Relaxed structures: Ti3Nb3Al2C4

The amount of N in Ti3Nb3Al2C4 was varied, by putting it in place of one C atom (site 2 of 4) in cells of 36 and 12 atoms. In each cell the atoms and the lattice relaxed.

N substituting for C (site 2 of 4) in Ti3Nb3Al2C4 (P3m1), 8.33% N, relaxed in PBEsol (VASP):
{"group": "P31m", "cell": {"a": 5.309, "c": 18.689}, "sites": [["Al", "3c", 0, 0.3337, 0.2524], ["Al", "3c", 0, 0.3342, 0.7495], ["C", "1a", 0, 0, 0.565], ["C", "2b", "1/3", "2/3", 0.565], ["C", "2b", "1/3", "2/3", 0.9335], ["C", "3c", 0, 0.6667, 0.4297], ["C", "3c", 0, 0.667, 0.0675], ["N", "1a", 0, 0, 0.9344], ["Nb", "1a", 0, 0, 0.1322], ["Nb", "2b", "1/3", "2/3", 0.1321], ["Nb", "3c", 0, 0.6666, 0.6293], ["Nb", "3c", 0, 0.6686, 0.8684], ["Ti", "1a", 0, 0, 0.3728], ["Ti", "2b", "1/3", "2/3", 0.3728], ["Ti", "3c", 0, 0.3328, 0.0002], ["Ti", "3c", 0, "1/3", 0.4992]]}

N substituting for C (site 2 of 4) in Ti3Nb3Al2C4 (P3m1), 25% N, relaxed in PBEsol (VASP):
12
Lattice="1.52 2.6327 0 1.52 -2.6327 0 0 0 -18.8258" pbc="T T T"
N 1.52 0.878 -17.606
Nb 1.52 -0.878 -16.319
Al 0 0 -14.102
Nb 1.52 -0.878 -11.848
C 1.52 0.878 -10.628
Ti 0 0 -9.396
C 1.52 -0.878 -8.087
Ti 1.52 0.878 -7.013
Al 0 0 -4.757
Nb 1.52 0.878 -2.499
C 1.52 -0.878 -1.249
Ti 0 0 -0.039
